Relaxed structures: ZrO2

Shear strain was applied to ZrO2 between [100] and [010]. The strain is the decrease of the right angle between them, in hundredths of a radian. Only the atoms relaxed in the strained cells.

ZrO2 (P21/c), relaxed in vdW-DF2 (SIESTA):
{"group": "P2_1/c", "cell": {"a": 5.286, "b": 5.307, "c": 5.501, "beta": 99.11}, "sites": [["O", "4e", 0.0487, 0.7444, 0.5287], ["O", "4e", 0.4374, 0.182, 0.643], ["Zr", "4e", 0.2263, 0.0407, 0.2888]]}

ZrO2 (P21/c), +2.25% shear strain between [100] and [010], relaxed in HSE06 (VASP):
{"group": "P-1", "cell": {"a": 5.153, "b": 5.202, "c": 5.324, "alpha": 89.79, "beta": 80.45, "gamma": 88.71}, "sites": [["O", "2i", 0.0465, 0.7567, 0.9766], ["O", "2i", 0.0506, 0.7431, 0.4779], ["O", "2i", 0.4331, 0.1719, 0.3502], ["O", "2i", 0.4338, 0.3281, 0.8482], ["Zr", "2i", 0.2232, 0.0426, 0.7101], ["Zr", "2i", 0.2258, 0.4588, 0.2081]]}

ZrO2 (P21/c), +2.25% shear strain between [100] and [010], relaxed in PBEsol (VASP):
{"group": "P-1", "cell": {"a": 5.131, "b": 5.215, "c": 5.297, "alpha": 89.79, "beta": 80.42, "gamma": 88.71}, "sites": [["O", "2i", 0.0493, 0.7576, 0.9789], ["O", "2i", 0.0535, 0.742, 0.4808], ["O", "2i", 0.4292, 0.1627, 0.3419], ["O", "2i", 0.43, 0.3368, 0.84], ["Zr", "2i", 0.2214, 0.0436, 0.7102], ["Zr", "2i", 0.2242, 0.4578, 0.2084]]}

ZrO2 (P21/c), +2.25% shear strain between [100] and [010], relaxed in r2SCAN (VASP):
{"group": "P-1", "cell": {"a": 5.156, "b": 5.231, "c": 5.331, "alpha": 89.79, "beta": 80.62, "gamma": 88.71}, "sites": [["O", "2i", 0.0481, 0.757, 0.977], ["O", "2i", 0.0523, 0.7428, 0.4786], ["O", "2i", 0.4316, 0.1687, 0.3469], ["O", "2i", 0.4322, 0.3314, 0.845], ["Zr", "2i", 0.2225, 0.0426, 0.7108], ["Zr", "2i", 0.2252, 0.4588, 0.2088]]}

ZrO2 (P21/c), +2.25% shear strain between [100] and [010], relaxed in vdW-DF2 (SIESTA):
{"group": "P-1", "cell": {"a": 5.286, "b": 5.308, "c": 5.499, "alpha": 89.79, "beta": 80.86, "gamma": 88.71}, "sites": [["O", "2i", 0.0467, 0.7555, 0.9707], ["O", "2i", 0.0508, 0.7445, 0.4717], ["O", "2i", 0.4372, 0.1825, 0.3583], ["O", "2i", 0.4377, 0.3179, 0.8562], ["Zr", "2i", 0.2251, 0.0415, 0.7123], ["Zr", "2i", 0.2276, 0.4602, 0.2098]]}

ZrO2 (P21/c), +4.5% shear strain between [100] and [010], relaxed in HSE06 (VASP):
{"group": "P-1", "cell": {"a": 5.154, "b": 5.203, "c": 5.324, "alpha": 89.57, "beta": 80.45, "gamma": 87.42}, "sites": [["O", "2i", 0.044, 0.7565, 0.9753], ["O", "2i", 0.0523, 0.7432, 0.478], ["O", "2i", 0.4335, 0.1736, 0.3528], ["O", "2i", 0.4351, 0.3266, 0.8487], ["Zr", "2i", 0.2222, 0.043, 0.7111], ["Zr", "2i", 0.2271, 0.4597, 0.207]]}

ZrO2 (P21/c), +4.5% shear strain between [100] and [010], relaxed in PBEsol (VASP):
{"group": "P-1", "cell": {"a": 5.132, "b": 5.216, "c": 5.297, "alpha": 89.57, "beta": 80.41, "gamma": 87.42}, "sites": [["O", "2i", 0.047, 0.7574, 0.9776], ["O", "2i", 0.0554, 0.7419, 0.4814], ["O", "2i", 0.429, 0.1631, 0.3435], ["O", "2i", 0.4306, 0.3362, 0.8397], ["Zr", "2i", 0.22, 0.0439, 0.711], ["Zr", "2i", 0.2257, 0.4587, 0.2072]]}

ZrO2 (P21/c), +4.5% shear strain between [100] and [010], relaxed in r2SCAN (VASP):
{"group": "P-1", "cell": {"a": 5.157, "b": 5.232, "c": 5.331, "alpha": 89.58, "beta": 80.62, "gamma": 87.42}, "sites": [["O", "2i", 0.0458, 0.7571, 0.976], ["O", "2i", 0.0544, 0.7425, 0.4791], ["O", "2i", 0.4305, 0.1675, 0.3473], ["O", "2i", 0.4321, 0.3322, 0.8435], ["Zr", "2i", 0.2211, 0.0429, 0.7115], ["Zr", "2i", 0.2267, 0.4597, 0.2075]]}

ZrO2 (P21/c), +4.5% shear strain between [100] and [010], relaxed in vdW-DF2 (SIESTA):
{"group": "P-1", "cell": {"a": 5.287, "b": 5.309, "c": 5.499, "alpha": 89.58, "beta": 80.85, "gamma": 87.42}, "sites": [["O", "2i", 0.044, 0.7553, 0.9693], ["O", "2i", 0.0522, 0.7446, 0.4713], ["O", "2i", 0.438, 0.1848, 0.3614], ["O", "2i", 0.4391, 0.3162, 0.8571], ["Zr", "2i", 0.2241, 0.0422, 0.7137], ["Zr", "2i", 0.2291, 0.461, 0.2086]]}

ZrO2 (P21/c), +6.75% shear strain between [100] and [010], relaxed in HSE06 (VASP):
{"group": "P-1", "cell": {"a": 5.156, "b": 5.205, "c": 5.324, "alpha": 89.36, "beta": 80.44, "gamma": 86.13}, "sites": [["O", "2i", 0.0413, 0.7563, 0.9738], ["O", "2i", 0.0539, 0.7434, 0.4778], ["O", "2i", 0.434, 0.176, 0.3563], ["O", "2i", 0.4369, 0.3243, 0.8499], ["Zr", "2i", 0.2212, 0.0431, 0.7119], ["Zr", "2i", 0.2286, 0.4606, 0.2056]]}

ZrO2 (P21/c), +6.75% shear strain between [100] and [010], relaxed in PBEsol (VASP):
{"group": "P-1", "cell": {"a": 5.134, "b": 5.218, "c": 5.297, "alpha": 89.36, "beta": 80.41, "gamma": 86.13}, "sites": [["O", "2i", 0.0444, 0.7573, 0.9761], ["O", "2i", 0.0574, 0.7418, 0.4816], ["O", "2i", 0.4287, 0.1637, 0.3456], ["O", "2i", 0.4316, 0.3351, 0.8397], ["Zr", "2i", 0.2187, 0.0439, 0.7115], ["Zr", "2i", 0.2274, 0.4598, 0.2059]]}

ZrO2 (P21/c), +6.75% shear strain between [100] and [010], relaxed in r2SCAN (VASP):
{"group": "P-1", "cell": {"a": 5.158, "b": 5.233, "c": 5.331, "alpha": 89.36, "beta": 80.62, "gamma": 86.13}, "sites": [["O", "2i", 0.0431, 0.757, 0.9746], ["O", "2i", 0.0564, 0.7426, 0.4792], ["O", "2i", 0.4304, 0.1686, 0.3497], ["O", "2i", 0.4332, 0.331, 0.8438], ["Zr", "2i", 0.2199, 0.0429, 0.7122], ["Zr", "2i", 0.2283, 0.4608, 0.2061]]}

ZrO2 (P21/c), +6.75% shear strain between [100] and [010], relaxed in vdW-DF2 (SIESTA):
{"group": "P-1", "cell": {"a": 5.289, "b": 5.311, "c": 5.499, "alpha": 89.37, "beta": 80.85, "gamma": 86.13}, "sites": [["O", "2i", 0.0411, 0.7551, 0.9675], ["O", "2i", 0.0534, 0.7451, 0.4705], ["O", "2i", 0.4391, 0.1883, 0.3657], ["O", "2i", 0.4414, 0.3134, 0.8587], ["Zr", "2i", 0.2236, 0.0424, 0.7149], ["Zr", "2i", 0.2306, 0.4623, 0.2072]]}
